Relaxed structures: CoAg3Cu2

Films of CoAg3Cu2 were cut with (100) or (110) faces. Each has the bulk's composition, and bare surfaces. Indices refer to the conventional cell of the ordered crystal (C2/m). The in-plane lattice was held at the bulk's, and all atoms relaxed.

CoAg3Cu2 (C2/m), spin-polarized, relaxed in r2SCAN:
{"group": "C2/m", "cell": {"a": 9.05, "b": 2.801, "c": 7.493, "beta": 113.1}, "sites": [["Ag", "2a", 0, 0, 0], ["Ag", "4i", 0.1699, 0.5, 0.8124], ["Co", "2c", 0, 0, 0.5], ["Cu", "4i", 0.165, 0.5, 0.3593]]}

The (100) surface of CoAg3Cu2 (C2/m), 12.3 Å film, spin-polarized, relaxed in r2SCAN:
18
Lattice="7.4931 0 0 0 2.8005 0 0 0 23.9728" pbc="T T F"
Ag 7.053 0 6.399
Cu 4.022 0 6.681
Ag 1.773 1.4 7.574
Co 5.559 1.4 8.027
Cu 7.235 0 9.226
Ag 3.68 0 9.264
Ag 1.548 1.4 10.546
Cu 5.655 1.4 10.618
Ag 3.563 0 11.986
Co 7.31 0 11.986
Cu 1.472 1.4 13.354
Ag 5.579 1.4 13.427
Ag 3.447 0 14.709
Cu 7.385 0 14.746
Co 1.568 1.4 15.946
Ag 5.354 1.4 16.398
Cu 3.105 0 17.292
Ag 0.073 0 17.573

The (110) surface of CoAg3Cu2 (C2/m), 10.3 Å film, spin-polarized, relaxed in r2SCAN:
24
Lattice="4.7371 -0.0301 0 -1.8846 6.959 0 0 0 22.4852" pbc="T T F"
Ag 1.732 1.78 6.406
Cu 2.721 4.548 6.813
Ag 4 0.306 7.096
Co 0.415 3.803 7.458
Ag -0.283 6.194 7.966
Cu 3.074 2.8 8.406
Ag 0.758 1.76 9.047
Cu 2.055 5.037 9.092
Ag 3.126 0.566 9.914
Co -0.168 4.166 9.903
Cu 2.304 3.231 10.828
Ag -1.138 6.41 10.805
Ag -0.033 2.181 11.68
Cu 1.263 5.331 11.657
Ag 2.325 1.037 12.572
Co -1.002 4.426 12.582
Cu 1.511 3.524 13.393
Ag 2.808 6.802 13.438
Cu 0.492 5.762 14.079
Ag 3.85 2.368 14.52
Co 3.151 4.759 15.027
Ag 1.451 1.297 15.389
Cu 0.845 4.014 15.673
Ag 1.835 6.782 16.079

The (110) surface of CoAg3Cu2 (C2/m), 10.3 Å film, spin-polarized, relaxed in PBEsol:
24
Lattice="4.6746 0 0 -1.8156 6.9306 0 0 0 22.4852" pbc="T T F"
Ag 1.653 1.812 6.499
Cu 2.756 4.555 6.895
Ag 3.933 0.357 7.152
Co 0.503 3.829 7.696
Ag -0.233 6.201 8.01
Cu 3.055 2.782 8.441
Ag 0.759 1.719 9.115
Cu 2.094 5.06 9.149
Ag 3.108 0.566 9.945
Co -0.121 4.136 9.868
Cu 2.301 3.243 10.833
Ag -1.046 6.353 10.818
Ag -0.055 2.212 11.667
Cu 1.273 5.322 11.652
Ag 2.281 1.067 12.541
Co -0.98 4.428 12.617
Cu 1.48 3.504 13.336
Ag 2.815 6.845 13.37
Cu 0.518 5.782 14.044
Ag 3.807 2.363 14.476
Co 3.071 4.735 14.79
Ag 1.457 1.276 15.333
Cu 0.818 4.009 15.59
Ag 1.921 6.752 15.986
